Computed properties of HfMoSi4 (F222)

This crystal was modelled from TiMoSi4 (F222; itself made from TiSi2 by substitution) by replacing Ti by Hf.

The geometry is from PBEsol (VASP, 500 eV cutoff) under symmetry constraints. Values from the machine-learned potential MACE-MPA-0 follow a separate relaxation.

Computing times, on virtual CPUs of a shared server
Method | k-points | One run
PBEsol (VASP) | 10×10×10 | 2.9 min on 1 CPU
r2SCAN+rVV10 (VASP) | 10×10×10 | 3.3 min on 4 CPUs
MACE-MPA-0 | n/a | under 1 s on 1 CPU
One run is the wall time to compute the 6-atom cell from scratch, at fixed geometry with those k-points, plus any analysis of its bands, orbitals and charges, which differs between methods.

The density of states is a broadened average over interpolated bands, and can be 20% or more from the value at the Fermi level itself.

Orthorhombic, F222 (No. 22), with a = 4.788 Å, b = 8.403 Å, c = 8.649 Å
Si 8f (0, 0.153, 0), 8i (1/4, 0.096, 1/4)
Hf 4b (0, 0, 1/2)
Mo 4d (1/4, 1/4, 3/4)

At 0 K, MACE-MPA-0 finds no imaginary vibration in a supercell of 48 atoms.

Formation energy (eV/atom): PBEsol gives −0.541, MACE-MPA-0 gives −0.401
Volume per atom (Å³): PBEsol gives 14.50, MACE-MPA-0 gives 14.88
Bulk modulus (GPa): MACE-MPA-0 gives 186
Density of states at E_F (states/eV per atom): PBEsol gives 0.31

It has no band gap in PBEsol, and the states at the Fermi level are mainly Mo d and Hf d.